Relaxed structures: Ba2SrCa

In Ba2SrCa, a fraction x of the Sr atoms was replaced by Mg. Every composition used one cell of 12 atoms with 3 of these sites, and the atoms and the lattice relaxed.

Ba2SrCa (Imm2), relaxed in PBEsol (our DFT code):
{"group": "Imm2", "cell": {"a": 6.621, "b": 6.621, "c": 9.365}, "sites": [["Ba", "2a", 0, 0, 0.9999], ["Ba", "2b", 0, 0.5, 0.75], ["Ca", "2b", 0, 0.5, 0.25], ["Sr", "2a", 0, 0, 0.5001]]}

Ba2SrCa (Imm2), relaxed in SOGGA (VASP):
{"group": "Imm2", "cell": {"a": 6.624, "b": 6.624, "c": 9.369}, "sites": [["Ba", "2a", 0, 0, 0.0001], ["Ba", "2b", 0, 0.5, 0.75], ["Ca", "2b", 0, 0.5, 0.25], ["Sr", "2a", 0, 0, 0.4999]]}

Ba2SrCa (Imm2), relaxed in r2SCAN (our DFT code):
{"group": "Imm2", "cell": {"a": 6.817, "b": 6.819, "c": 9.652}, "sites": [["Ba", "2a", 0, 0, 0], ["Ba", "2b", 0, 0.5, 0.75], ["Ca", "2b", 0, 0.5, 0.25], ["Sr", "2a", 0, 0, 0.5]]}

Ba2SrCa (Imm2), relaxed in HSE06 (our DFT code):
{"group": "Imm2", "cell": {"a": 6.877, "b": 6.878, "c": 9.734}, "sites": [["Ba", "2a", 0, 0, 0.0001], ["Ba", "2b", 0, 0.5, 0.7499], ["Ca", "2b", 0, 0.5, 0.2501], ["Sr", "2a", 0, 0, 0.4999]]}

Ba6Sr2MgCa3 (Imm2), relaxed in SOGGA (VASP):
{"group": "Imm2", "cell": {"a": 6.409, "b": 19.299, "c": 9.321}, "sites": [["Ba", "2a", 0, 0, 0.0035], ["Ba", "2b", 0, 0.5, 0.7769], ["Ba", "4d", 0, 0.1546, 0.7336], ["Ba", "4d", 0, 0.3246, 0.9994], ["Ca", "2b", 0, 0.5, 0.2241], ["Ca", "4d", 0, 0.1579, 0.2659], ["Mg", "2a", 0, 0, 0.4939], ["Sr", "4d", 0, 0.335, 0.5019]]}

Ba6Sr2MgCa3 (Imm2), relaxed in HSE06 (our DFT code):
{"group": "Imm2", "cell": {"a": 6.655, "b": 20.02, "c": 9.742}, "sites": [["Ba", "2a", 0, 0, 0.2142], ["Ba", "2b", 0, 0.5, 0.9944], ["Ba", "4d", 0, 0.179, 0.0009], ["Ba", "4d", 0, 0.3469, 0.2711], ["Ca", "2a", 0, 0, 0.7775], ["Ca", "4d", 0, 0.3423, 0.7323], ["Mg", "2b", 0, 0.5, 0.508], ["Sr", "4d", 0, 0.1635, 0.4986]]}

Ba6SrMg2Ca3 (Imm2), relaxed in r2SCAN (our DFT code):
{"group": "Imm2", "cell": {"a": 6.444, "b": 19.418, "c": 9.191}, "sites": [["Ba", "2a", 0, 0, 0.0025], ["Ba", "2b", 0, 0.5, 0.7325], ["Ba", "4d", 0, 0.1727, 0.7582], ["Ba", "4d", 0, 0.3358, 0.9987], ["Ca", "2b", 0, 0.5, 0.2676], ["Ca", "4d", 0, 0.1726, 0.2419], ["Mg", "4d", 0, 0.3317, 0.4992], ["Sr", "2a", 0, 0, 0.5014]]}

Ba6SrMg2Ca3 (Imm2), relaxed in HSE06 (our DFT code):
{"group": "Imm2", "cell": {"a": 6.485, "b": 19.549, "c": 9.368}, "sites": [["Ba", "2a", 0, 0, 0.0005], ["Ba", "2b", 0, 0.5, 0.7263], ["Ba", "4d", 0, 0.1748, 0.7618], ["Ba", "4d", 0, 0.3387, 0.0001], ["Ca", "2b", 0, 0.5, 0.2691], ["Ca", "4d", 0, 0.1725, 0.2403], ["Mg", "4d", 0, 0.3313, 0.499], ["Sr", "2a", 0, 0, 0.5018]]}

Ba2MgCa (Imm2), relaxed in PBEsol (our DFT code):
{"group": "Imm2", "cell": {"a": 6.118, "b": 6.124, "c": 8.609}, "sites": [["Ba", "2a", 0, 0, 0.0001], ["Ba", "2b", 0, 0.5, 0.7501], ["Ca", "2b", 0, 0.5, 0.2501], ["Mg", "2a", 0, 0, 0.4998]]}

Ba2MgCa (Imm2), relaxed in SOGGA (VASP):
{"group": "Imm2", "cell": {"a": 6.104, "b": 6.111, "c": 8.592}, "sites": [["Ba", "2a", 0, 0, 0.9999], ["Ba", "2b", 0, 0.5, 0.2499], ["Ca", "2b", 0, 0.5, 0.75], ["Mg", "2a", 0, 0, 0.5002]]}

Ba2MgCa (Imm2), relaxed in r2SCAN (our DFT code):
{"group": "Imm2", "cell": {"a": 6.251, "b": 6.257, "c": 8.832}, "sites": [["Ba", "2a", 0, 0, 0.9999], ["Ba", "2b", 0, 0.5, 0.2501], ["Ca", "2b", 0, 0.5, 0.75], ["Mg", "2a", 0, 0, 0.5001]]}

Ba2MgCa (Imm2), relaxed in HSE06 (our DFT code):
{"group": "Imm2", "cell": {"a": 6.319, "b": 6.32, "c": 8.91}, "sites": [["Ba", "2a", 0, 0, 0.0002], ["Ba", "2b", 0, 0.5, 0.7499], ["Ca", "2b", 0, 0.5, 0.25], ["Mg", "2a", 0, 0, 0.4999]]}
